Tetragonal CdFeRh4Al2 from first principles

This crystal was built from MgFeRh4Al2 (P4/mmm) by replacing Mg by Cd.

Our DFT code relaxed the cell in r2SCAN, with our DFT code's soft PAW datasets, plane waves to 500 eV, Gaussian smearing of 0.1 eV. A copy was also relaxed with PBEsol (our DFT code), the machine-learned potential MACE-MPA-0 and N12 (VASP).

Computing times, on virtual CPUs of a shared AMD EPYC server
Method | k-points | One run
r2SCAN (our DFT code) | 8×8×6 | 96 s on 1 CPU
PBEsol (our DFT code) | 8×8×6 | 85 s on 1 CPU
N12 (VASP) | 8×8×6 | not given
r2SCAN+SOC (VASP) | 8×8×6 | not given
r2SCAN+rVV10 (our DFT code) | 8×8×6 | 60 s on 1 CPU
MACE-MPA-0 | n/a | under 1 s on 1 CPU
PBEsol+DMFT (w2dynamics) | 10×10×8 | not given
One run is the wall time to compute the 8-atom cell from scratch, at fixed geometry with those k-points, plus any analysis of its bands, orbitals and charges, which differs between methods. DMFT's k-points and times are for primitive cells, which can have fewer atoms, and one run covers its bands and all the iterations of its loop.

N12 is a nonseparable gradient functional of the Minnesota family, fitted to molecules and solids. The density of states is a broadened average over interpolated bands, and can be 20% or more from the value at the Fermi level itself. Bulk CdFeRh4Al2 was computed with parallel spins. At its relaxed geometry under PBEsol, the lower of two antiparallel starts ends about 45 meV per magnetic atom higher, and no other order was tried.

Tetragonal, P4/mmm (No. 123), with a = 4.277 Å, c = 6.135 Å
Cd 1a (0, 0, 0)
Al 1b (0, 0, 1/2), 1c (1/2, 1/2, 0)
Fe 1d (1/2, 1/2, 1/2)
Rh 4i (0, 1/2, 0.264)

Property | r2SCAN | PBEsol | MACE-MPA-0 | N12
Formation energy (eV/atom) | −0.664 | −0.553 | −0.562 | −0.537
Spin moment per atom (μB) | 0.57 | 0.55 | n/a | 0.54
Volume per atom (Å³) | 14.03 | 13.84 | 14.45 | 13.96
Bulk modulus (GPa) | 200 | 204 | 185 | n/a
Density of states at E_F (states/eV per atom) | 0.18 | 0.23 | n/a | 0.30
Shear modulus (GPa) | 96 | 91 | 75 | n/a
Debye temperature from elasticity (K) | 440 | 430 | 393 | n/a
Highest phonon at Γ (cm⁻¹) | n/a | 334 | 296 | n/a

It has no band gap in r2SCAN. Dynamical mean-field theory (PBEsol+DMFT in w2dynamics; U = 6.6 eV and J = 0.82 eV on Fe d; U = 4.5 eV and J = 0.67 eV on Rh d) describes the paramagnet at 600 K. Such results depend on U and J. The paramagnet is a bad metal, in which d electrons of Fe scatter too strongly to form quasiparticles, so it has no mass enhancement. It has unscreened d moments of up to 3.0 μB.

At 0 K, PBEsol finds no imaginary vibration at the zone centre.